Relaxed structures: KNaI2

Films of KNaI2 with (11-20) faces were cut to different thicknesses. Each has the bulk's composition, and bare surfaces. Indices refer to the conventional cell of the ordered crystal (R-3m). On the cubic axes of the simpler crystal in which Na and K aren't told apart, (11-20) is of the type {110}. The in-plane lattice was held at the bulk's, and all atoms relaxed.

KNaI2 (R-3m), relaxed in LDA (SIESTA):
{"group": "R-3m", "cell": {"a": 4.597, "c": 22.921}, "sites": [["I", "6c", 0, 0, 0.2582], ["K", "3b", 0, 0, 0.5], ["Na", "3a", 0, 0, 0]]}

The (11-20) surface of KNaI2 (R-3m), 4.7 Å film, relaxed in LDA (SIESTA):
8
Lattice="8.0879 0.0112 0 -2.6232 7.5176 0 0 0 15.3568" pbc="T T F"
I 1.234 2.093 6.445
I 4.23 5.435 6.445
K 4.044 0.006 6.493
Na -1.312 3.759 7.191
Na 0 0 8.166
I 5.542 1.677 8.912
K 2.732 3.764 8.864
I -0.077 5.852 8.912

The (11-20) surface of KNaI2 (R-3m), 7.1 Å film, relaxed in LDA (SIESTA):
12
Lattice="8.0879 0.0112 0 -2.6232 7.5176 0 0 0 17.7137" pbc="T T F"
K 4.044 0.006 6.407
I 1.112 1.899 6.558
I 4.352 5.63 6.558
Na -1.312 3.759 6.943
Na 0 0 8.857
I 5.462 1.771 8.857
K 2.732 3.764 8.857
I 0.003 5.758 8.857
Na -1.312 3.759 10.77
I 1.112 1.899 11.156
I 4.352 5.63 11.156
K 4.044 0.006 11.307

The (11-20) surface of KNaI2 (R-3m), 9.4 Å film, relaxed in LDA (SIESTA):
16
Lattice="8.0879 0.0112 0 -2.6232 7.5176 0 0 0 20.0705" pbc="T T F"
I 1.115 1.882 6.498
I 4.35 5.646 6.498
K 4.044 0.006 6.605
Na -1.312 3.759 7.011
Na 0 0 8.69
K 2.732 3.764 8.698
I 5.537 1.856 8.979
I -0.072 5.673 8.979
I 1.24 1.914 11.092
I 4.225 5.615 11.092
K 4.044 0.006 11.373
Na -1.312 3.759 11.38
Na 0 0 13.059
K 2.732 3.764 13.466
I 5.661 1.888 13.572
I -0.196 5.641 13.572
